Relaxed structures: FeCoB2

Biaxial strain was applied to FeCoB2 in the (001) plane. Positive strain is tensile. Indices refer to the conventional cell of the ordered crystal (P21/m). The atoms and the rest of the lattice relaxed, so that the only stress is the imposed one.

FeCoB2 (P21/m), -1.6% biaxial strain in the (001) plane, spin-polarized, relaxed in PBE (VASP):
{"group": "P2_1/m", "cell": {"a": 3.896, "b": 2.961, "c": 5.372, "beta": 90.65}, "sites": [["B", "2e", 0.1225, 0.25, 0.468], ["B", "2e", 0.3808, 0.25, 0.9642], ["Co", "2e", 0.3791, 0.75, 0.6779], ["Fe", "2e", 0.1222, 0.75, 0.1792]]}

FeCoB2 (P21/m), -0.8% biaxial strain in the (001) plane, spin-polarized, relaxed in PBE (VASP):
{"group": "P2_1/m", "cell": {"a": 3.928, "b": 2.985, "c": 5.321, "beta": 90.68}, "sites": [["B", "2e", 0.1219, 0.25, 0.4681], ["B", "2e", 0.3815, 0.25, 0.9638], ["Co", "2e", 0.3781, 0.75, 0.6778], ["Fe", "2e", 0.1233, 0.75, 0.1786]]}

FeCoB2 (P21/m), +0.8% biaxial strain in the (001) plane, spin-polarized, relaxed in PBE (VASP):
{"group": "P2_1/m", "cell": {"a": 3.992, "b": 3.033, "c": 5.225, "beta": 90.75}, "sites": [["B", "2e", 0.1207, 0.25, 0.4684], ["B", "2e", 0.383, 0.25, 0.9629], ["Co", "2e", 0.3758, 0.75, 0.6771], ["Fe", "2e", 0.1258, 0.75, 0.1768]]}

FeCoB2 (P21/m), +1.6% biaxial strain in the (001) plane, spin-polarized, relaxed in PBE (VASP):
{"group": "P2_1/m", "cell": {"a": 4.023, "b": 3.057, "c": 5.181, "beta": 90.81}, "sites": [["B", "2e", 0.1202, 0.25, 0.4686], ["B", "2e", 0.3836, 0.25, 0.9625], ["Co", "2e", 0.3745, 0.75, 0.6764], ["Fe", "2e", 0.1271, 0.75, 0.1758]]}

FeCoB2 (P21/m), +1.6% biaxial strain in the (001) plane, other dimensions held, spin-polarized, relaxed in PBE (VASP):
{"group": "P2_1/m", "cell": {"a": 4.023, "b": 3.057, "c": 5.273, "beta": 90.72}, "sites": [["B", "2e", 0.1195, 0.25, 0.4688], ["B", "2e", 0.3842, 0.25, 0.9632], ["Co", "2e", 0.3759, 0.75, 0.6775], ["Fe", "2e", 0.1256, 0.75, 0.1768]]}
